Hexagonal Ti4InAl from first principles

This crystal was built from Sc4InAl (P-6m2) by replacing Sc by Ti.

r2SCAN: meta-GGA DFT (our DFT code), gave the structure
PBEsol: plane-wave DFT (our DFT code), relaxed for itself

Computing times, on virtual CPUs of a shared Intel Xeon server
Method | k-points | One run
r2SCAN (our DFT code) | 9×9×7 | 77 s on 1 CPU
PBEsol (our DFT code) | 9×9×7 | 61 s on 1 CPU
LAK (VASP) | 9×9×7 | not given
HSE06 (our DFT code) | 7×7×6 | 1.9 min on 4 CPUs
One run is the wall time to compute the 6-atom cell from scratch, at fixed geometry with those k-points, plus any analysis of its bands, orbitals and charges, which differs between methods.

The plasma energy is the unscreened one, from the bands' slopes on the Fermi surface, which was sampled on a fine grid of its own, and not on the k-mesh. It is not the plasmon's energy, which is shifted by transitions between bands. Among metals that have been measured, Drude fits to optical data mostly come within 10% of such values for simple and noble metals. They are up to about 40% lower for transition metals and their compounds, and lower still for strongly correlated ones. The mean over directions is a root mean square. The product ρλ of resistivity and mean free path follows from the Fermi surface alone, which was sampled on a fine grid of its own, and not on the k-mesh. It assumes one mean free path λ for all electrons, and gives neither ρ nor λ by itself. The smaller it is, the less resistivity a thin film's or wire's surfaces add. As a guide to real films it is rough: among metals that have been measured, fits to resistivity against thickness match it for some, and are larger for most, at times tenfold. The mean over directions is a harmonic one, and can be far from the value in any one direction: here the values in the basal plane and along c differ by a factor of up to 1.5.

Formation energy (eV/atom): r2SCAN gives −0.261, PBEsol gives −0.227
Volume per atom (Å³): r2SCAN gives 17.44, PBEsol gives 17.02
Drude plasma energy (mean over directions), in eV: r2SCAN gives 2.60, PBEsol gives 2.66
Resistivity times mean free path, ρλ (mean over directions), in 10⁻¹⁶ Ω m²: r2SCAN gives 15.6, PBEsol gives 13.8

It has no band gap in r2SCAN, and the states at the Fermi level are mainly Ti d. It has none in HSE06 either.

At 0 K, r2SCAN finds no imaginary vibration in a supercell of 48 atoms.

The crystal is hexagonal (P-6m2). Its primitive cell in POSCAR format:
Ti4InAl
1.0
4.6397 0 0
-2.3198 4.0181 0
0 0 5.6141
Al Ti In
1 4 1
Direct
0.3333 0.6667 0
0 0 0
0.3333 0.6667 0.5
0.6667 0.3333 0.2353
0.6667 0.3333 0.7647
0 0 0.5